Computed properties of Rh2Sn3Ge (Fmm2)

Rh2Sn3Ge was modelled from RhSn2 (I4/mcm) by replacing 25% of the Sn by In in an ordered pattern, then replacing In by Ge.

Method
Our DFT code relaxed the cell in r2SCAN, with our DFT code's soft PAW datasets, plane waves to 500 eV, Gaussian smearing of 0.1 eV. A copy was also relaxed with PBEsol (our DFT code) and the machine-learned potential PET-OMat-S.

Computing times, on virtual CPUs of a shared AMD EPYC server
Method | k-points | One run
r2SCAN (our DFT code) | 8×8×8 | 91 s on 1 CPU
PBEsol (our DFT code) | 8×8×8 | 63 s on 1 CPU
TPSS (VASP) | 8×8×8 | not given
PET-OMat-S | n/a | under 1 s on 1 CPU
PBEsol+DMFT (w2dynamics) | 8×8×8 | not given
One run is the wall time to compute the 6-atom cell from scratch, at fixed geometry with those k-points, plus any analysis of its bands, orbitals and charges, which differs between methods. DMFT's k-points and times are for primitive cells, which can have fewer atoms, and one run covers its bands and all the iterations of its loop.

A machine-learned potential finds that this structure, once disturbed, distorts and gains at least 10 meV per atom. The density of states is a broadened average over interpolated bands, and can be 20% or more from the value at the Fermi level itself.

Properties
Formation energy (eV/atom): r2SCAN gives −0.300, PBEsol gives −0.410, PET-OMat-S gives −0.350
Volume per atom (Å³): r2SCAN gives 18.75, PBEsol gives 18.44, PET-OMat-S gives 19.29
Bulk modulus (GPa): PBEsol gives 131, PET-OMat-S gives 112
Density of states at E_F (states/eV per atom): r2SCAN gives 0.38, PBEsol gives 0.40
Shear modulus (GPa): PBEsol gives 55, PET-OMat-S gives 41
Debye temperature from elasticity (K): PBEsol gives 302, PET-OMat-S gives 264

It has no band gap in r2SCAN. Dynamical mean-field theory (PBEsol+DMFT in w2dynamics; U = 4.5 eV and J = 0.67 eV on Rh d) describes the paramagnet at 600 K. Such results depend on U and J. The paramagnet is a Fermi liquid. It has a mass enhancement of 1.1 and no large unscreened d moment.

Stability
At 0 K, r2SCAN finds no imaginary vibration at the zone centre, though PET-OMat-S finds it unstable, with imaginary vibration in a supercell of 48 atoms (down to 64i cm⁻¹).

Structure
The crystal is orthorhombic (Fmm2). Its primitive cell in POSCAR format:
Rh2Sn3Ge
1.0
-3.1256 3.1256 2.8302
3.1256 -3.1256 2.8302
3.1797 3.1797 -2.8302
Rh Ge Sn
2 1 3
Direct
0.247 0.247 0.9939
0.747 0.747 0.9939
0.6631 0.1631 0.8261
0.3447 0.8447 0.1895
0.1616 0.3367 0.4983
0.8367 0.6616 0.4983